Relaxed structures: HfZrC2

Films of HfZrC2 with (110) faces were cut to different thicknesses. Each has the bulk's composition, and bare surfaces. Indices refer to the conventional cell of the ordered crystal (P4/mmm). On the cubic axes of the simpler crystal in which Zr and Hf aren't told apart, (110) is of the type {100}. The in-plane lattice was held at the bulk's, and all atoms relaxed.

The (110) surface of HfZrC2 (P4/mmm), 4.7 Å film, relaxed in PBE (VASP):
8
Lattice="4.6777 0 0 0 4.6791 0 0 0 15.34" pbc="T T F"
Zr 2.339 0 6.549
C 0 0 6.557
Hf 0 2.34 6.594
C 2.339 2.34 6.551
Hf 0 0 8.746
C 2.339 0 8.789
C 0 2.34 8.783
Zr 2.339 2.34 8.791

The (110) surface of HfZrC2 (P4/mmm), 7.0 Å film, relaxed in PBE (VASP):
12
Lattice="4.6777 0 0 0 4.6791 0 0 0 17.6801" pbc="T T F"
C 0 0 6.536
C 2.339 2.34 6.516
Zr 2.339 0 6.574
Hf 0 2.34 6.609
Hf 0 0 8.84
C 2.339 0 8.84
C 0 2.34 8.84
Zr 2.339 2.34 8.84
C 0 0 11.144
Zr 2.339 0 11.106
Hf 0 2.34 11.071
C 2.339 2.34 11.164

The (110) surface of HfZrC2 (P4/mmm), 9.4 Å film, relaxed in PBE (VASP):
16
Lattice="4.6777 0 0 0 4.6791 0 0 0 20.0201" pbc="T T F"
C 0 0 6.528
C 2.339 2.34 6.491
Zr 2.339 0 6.564
Hf 0 2.34 6.616
C 2.339 0 8.831
C 0 2.34 8.837
Hf 0 0 8.853
Zr 2.339 2.34 8.861
C 0 0 11.183
Zr 2.339 0 11.159
Hf 0 2.34 11.167
C 2.339 2.34 11.189
Hf 0 0 13.404
C 2.339 0 13.53
C 0 2.34 13.492
Zr 2.339 2.34 13.456
